Computed properties of Pd3Pt3NiSn (Amm2)

This crystal was modelled from Pd6NiGa (Cmmm) by replacing Ga by Sn, then replacing 50% of the Pd by Pt in an ordered pattern.

r2SCAN: meta-GGA DFT (VASP), gave the structure
PBEsol: plane-wave DFT (VASP), relaxed for itself
SevenNet-0: machine-learned potential, relaxed for itself
SOGGA: plane-wave DFT (VASP), relaxed for itself

Computing times, on virtual CPUs of a shared Intel Xeon server
Method | k-points | One run
r2SCAN (VASP) | 7×7×9 | not given
r2SCAN (GPAW) | 7×7×9 | 8.6 min on 8 CPUs
PBEsol (VASP) | 7×7×9 | not given
SOGGA (VASP) | 7×7×9 | not given
LAK (VASP) | 7×7×9 | not given
SevenNet-0 | n/a | under 1 s on 1 CPU
One run is the wall time to compute the 8-atom cell from scratch, at fixed geometry with those k-points, plus any analysis of its bands, orbitals and charges, which differs between methods.

The properties listed below are for a state with no moment on Ni. SOGGA is a GGA for solids, which keeps the gradient expansion to second order. The density of states is a broadened average over interpolated bands, and can be 20% or more from the value at the Fermi level itself. A review of the runs doubts the density of states, as the average over energy may be far from the value at the Fermi level itself, and can even change the other way.

Formation energy (eV/atom): r2SCAN gives −0.203, PBEsol gives −0.218, SevenNet-0 gives −0.226, SOGGA gives −0.234
Volume per atom (Å³): r2SCAN gives 15.15, PBEsol gives 14.82, SevenNet-0 gives 15.60, SOGGA gives 14.64
Bulk modulus (GPa): SevenNet-0 gives 185
Density of states within 0.4 eV of E_F (states/eV per atom): r2SCAN gives 1.22, PBEsol gives 1.26, SOGGA gives 1.24

It has no band gap in r2SCAN, and the states at the Fermi level are mainly Pd d, Pt d and Ni d.

At 0 K, SevenNet-0 finds no imaginary vibration in a supercell of 64 atoms.

The crystal is orthorhombic, Amm2 (No. 38), with a = 3.910 Å, b = 7.866 Å, c = 7.879 Å. Its sites are Ni 2a (0, 0, 0.003); Sn 2a (0, 0, 0.500); Pd 4d (0, 0.251, 0.250), 2b (1/2, 0, 0.754); Pt 2b (1/2, 0, 0.244), 4e (1/2, 0.259, 0.500).